HfZr4 (Immm)

This crystal was derived from TiNb4 (C2/m) by replacing Ti by Hf, then replacing Nb by Zr.

Method
The geometry is from PBEsol (420 eV cutoff) under symmetry constraints. Values from the hybrid HSE06, the machine-learned potential MACE-MPA-0 and r2SCAN follow a separate relaxation.

Computing times, on virtual CPUs of a shared AMD EPYC server
Method | k-points | One run
PBEsol | 8×8×12 | 70 s on 1 CPU
r2SCAN | 8×8×12 | 71 s on 1 CPU
HSE06 | 7×7×10 | 49 s on 8 CPUs
MACE-MPA-0 | n/a | under 1 s on 1 CPU
One run is the wall time to compute the 5-atom cell from scratch, at fixed geometry with those k-points, plus any analysis of its bands, orbitals and charges, which differs between methods.

HSE06 tends to make a metal's bands too wide and its moments too large, so a GGA is often nearer to measurement. The density of states is a broadened average over interpolated bands, and can be 20% or more from the value at the Fermi level itself.

Properties
Formation energy (eV/atom): PBEsol gives −0.011, HSE06 gives 0.000, MACE-MPA-0 gives 0.015, r2SCAN gives −0.010
Volume per atom (Å³): PBEsol gives 22.02, HSE06 gives 23.03, MACE-MPA-0 gives 22.86, r2SCAN gives 22.90
Bulk modulus (GPa): PBEsol gives 102, MACE-MPA-0 gives 107, r2SCAN gives 97
Density of states at E_F (states/eV per atom): PBEsol gives 0.92, HSE06 gives 0.60, r2SCAN gives 0.82
Shear modulus (GPa): PBEsol gives 48, MACE-MPA-0 gives 45, r2SCAN gives 54
Debye temperature from elasticity (K): PBEsol gives 288, MACE-MPA-0 gives 281, r2SCAN gives 306

It has no band gap in PBEsol, and the states at the Fermi level are mainly Zr d. It has none in HSE06 either.

Stability
At 0 K, PBEsol finds no imaginary vibration at the zone centre.

Structure
data_HfZr4
_symmetry_space_group_name_H-M 'Immm'
_symmetry_Int_Tables_number 71
_cell_length_a 3.092
_cell_length_b 5.019
_cell_length_c 14.187
_cell_angle_alpha 90
_cell_angle_beta 90
_cell_angle_gamma 90
loop_
_atom_site_label
_atom_site_fract_x
_atom_site_fract_y
_atom_site_fract_z
Hf1 0 0 0
Zr1 0.5 0 0.202
Zr2 0 0 0.3996